Tetragonal La2MgCd from first principles

This crystal was built from La2InGa (P4/mmm) by replacing Ga by Cd, then replacing In by Mg.

Method
r2SCAN: meta-GGA DFT (our DFT code), gave the structure
HSE06: hybrid DFT (our DFT code), relaxed for itself
PBEsol: plane-wave DFT (our DFT code), relaxed for itself
PET-OMat-S: machine-learned potential, relaxed for itself

Computing times, on virtual CPUs of a shared AMD EPYC server
Method | k-points | One run
r2SCAN (our DFT code) | 11×11×5 | 41 s on 1 CPU
r2SCAN (VASP) | 11×11×5 | not given
PBEsol (our DFT code) | 11×11×5 | 28 s on 1 CPU
TM (VASP) | 11×11×5 | not given
r2SCAN+D4 (VASP) | 11×11×5 | not given
HSE06 (our DFT code) | 9×9×4 | 87 s on 4 CPUs
PET-OMat-S | n/a | under 1 s on 1 CPU
One run is the wall time to compute the 4-atom cell from scratch, at fixed geometry with those k-points, plus any analysis of its bands, orbitals and charges, which differs between methods.

The Fermi velocity is from interpolated bands, which at times puts it 10 to 20% too low. HSE06 tends to make a metal's bands too wide and its moments too large, so a GGA is often nearer to measurement. The density of states is a broadened average over interpolated bands, and can be 20% or more from the value at the Fermi level itself.

Structure
The crystal is tetragonal (P4/mmm). Its primitive cell in POSCAR format:
La2MgCd
1.0
3.9629 0 0
0 3.9629 0
0 0 7.8565
Cd Mg La
1 1 2
Direct
0.5 0.5 0.5
0.5 0.5 0
0 0 0.2531
0 0 0.7469

Properties
Property | r2SCAN | HSE06 | PBEsol | PET-OMat-S
Formation energy (eV/atom) | −0.248 | −0.274 | −0.203 | −0.232
Volume per atom (Å³) | 30.85 | 31.09 | 29.26 | 30.83
Bulk modulus (GPa) | n/a | 38 | 42 | 37
Density of states at E_F (states/eV per atom) | 1.09 | 0.86 | 1.10 | n/a
Shear modulus (GPa) | n/a | 21 | 19 | 14
Highest phonon at Γ (cm⁻¹) | 197 | 199 | 198 | 192
Mean Fermi velocity (10⁵ m/s) | 2.9 | 3.3 | 2.9 | n/a

It has no band gap in r2SCAN, and the states at the Fermi level are mainly La d. It has none in HSE06 either. LDA in the program GPAW has no result, as it didn't converge within the allowed steps.

Stability
At 0 K, r2SCAN finds no imaginary vibration at the zone centre, though PET-OMat-S finds a vibration that is very soft or unstable.